Tetragonal TiCu5Ru2 from first principles

This crystal was modelled from TiCu5Al2 (P4/mmm) by replacing Al by Ru.

r2SCAN: meta-GGA DFT (VASP), gave the structure
PBEsol: plane-wave DFT (GPAW), relaxed for itself
PBEsol+SOC: plane-wave DFT (VASP), at the r2SCAN geometry

Computing times, on virtual CPUs of a shared Intel Xeon server
Method | k-points | One run
r2SCAN (VASP) | 8×8×6 | not given
r2SCAN (GPAW) | 8×8×6 | 3.6 min on 8 CPUs
PBEsol (GPAW) | 8×8×6 | 78 s on 6 CPUs
PBEsol+SOC (VASP) | 8×8×6 | not given
SCAN+rVV10 (VASP) | 8×8×6 | not given
One run is the wall time to compute the 8-atom cell from scratch, at fixed geometry with those k-points, plus any analysis of its bands, orbitals and charges, which differs between methods.

The cell's proportions changed by 54% as it relaxed. The density of states is a broadened average over interpolated bands, and can be 20% or more from the value at the Fermi level itself.

data_TiCu5Ru2
_symmetry_space_group_name_H-M 'P4/mmm'
_symmetry_Int_Tables_number 123
_cell_length_a 3.626
_cell_length_b 3.626
_cell_length_c 7.671
_cell_angle_alpha 90
_cell_angle_beta 90
_cell_angle_gamma 90
loop_
_atom_site_label
_atom_site_fract_x
_atom_site_fract_y
_atom_site_fract_z
Ru1 0 0 0.5
Ru2 0.5 0.5 0
Ti1 0 0 0
Cu1 0.5 0.5 0.5
Cu2 0 0.5 0.2583

Method | Formation energy (eV/atom) | Volume per atom (Å³) | Density of states at E_F (states/eV per atom)
r2SCAN | 0.076 | 12.61 | 0.86
PBEsol | 0.091 | 12.44 | 0.93
PBEsol+SOC | n/a | n/a | 0.94

It has no band gap in r2SCAN, and the states at the Fermi level are mainly Ru d and Cu d. The machine-learned potential SevenNet-0 has no result, as it relaxes the parent to another structure.

In r2SCAN it is unstable against its elements.